Relaxed structures: Ru4Ir3RhCo2

In Ru4Ir3RhCo2, every Ru atom was replaced by Al or W. Each began in the structure of Ru4Ir3RhCo2, and the atoms and the lattice relaxed within its symmetry.

W4Ir3RhCo2 (C2), held on the lattice of Ru4Ir3RhCo2, relaxed in PBEsol (VASP):
{"group": "C2", "cell": {"a": 4.57, "b": 13.148, "c": 4.57, "beta": 109.01}, "sites": [["Co", "2a", 0, 0.0003, 0], ["Co", "2b", 0, 0.5007, 0.5], ["Ir", "2a", 0, 0.1946, 0], ["Ir", "2a", 0, 0.805, 0], ["Ir", "2b", 0, 0.3053, 0.5], ["Rh", "2b", 0, 0.6945, 0.5], ["W", "2a", 0, 0.4018, 0], ["W", "2a", 0, 0.598, 0], ["W", "2b", 0, 0.0979, 0.5], ["W", "2b", 0, 0.9018, 0.5]]}
